Computed properties of Rb2InAlS4 (P2/m)

This crystal was modelled from Rb2YScS4 (P2/m) by replacing Y by In, then replacing Sc by Al.

How was it computed?
Structure relaxed by r2SCAN in our DFT code. Also run on that structure: the hybrid HSE06 (our DFT code). Relaxed separately: PBEsol (our DFT code).

Computing times, on virtual CPUs of a shared AMD EPYC server
Method | k-points | One run
r2SCAN (our DFT code) | 4×6×3 | 44 s on 1 CPU
PBEsol (our DFT code) | 4×6×3 | 26 s on 1 CPU
SCAN (VASP) | 4×6×3 | not given
HSE06 (our DFT code) | 2×4×2 | 40 s on 1 CPU
Hartree-Fock+SOC (our DFT code) | 2×4×2 | 6.9 min on 2 CPUs
One run is the wall time to compute the 8-atom cell from scratch, at fixed geometry with those k-points, plus any analysis of its bands, orbitals and charges, which differs between methods.

The formation energy's elemental references include the S8 molecule.

Where are the atoms?
data_Rb2InAlS4
_symmetry_space_group_name_H-M 'P2/m'
_symmetry_Int_Tables_number 10
_cell_length_a 6.576
_cell_length_b 3.79
_cell_length_c 7.879
_cell_angle_alpha 90
_cell_angle_beta 106.03
_cell_angle_gamma 90
loop_
_atom_site_label
_atom_site_fract_x
_atom_site_fract_y
_atom_site_fract_z
S1 0.2449 0 0.6802
S2 0.2895 0.5 0.3234
Al1 0.5 0 0.5
Rb1 0 0 0
Rb2 0.5 0.5 0
In1 0 0.5 0.5

What is known of its stability?
At 0 K, r2SCAN finds no imaginary vibration at the zone centre.

What does the calculation predict?
Property | r2SCAN | HSE06 | PBEsol
Band gap (eV) | 2.22 | 2.73 | 1.69
Formation energy (eV/atom) | −1.206 | n/a | −1.037
Volume per atom (Å³) | 23.59 | n/a | 23.06
Mean static permittivity | 12.3 | n/a | 12.7
Bulk modulus (GPa) | n/a | n/a | 52
Harmonic-mean electron mass (m_e) | 0.361 | n/a | 0.338

In r2SCAN the gap is indirect; the valence edge is mainly S p; the conduction edge is mainly In s and S p. Hartree-Fock typically makes a semiconductor's gap 5.9 eV too wide. Hartree-Fock+SOC in our DFT code disagrees on the band gap, giving 9.10 eV.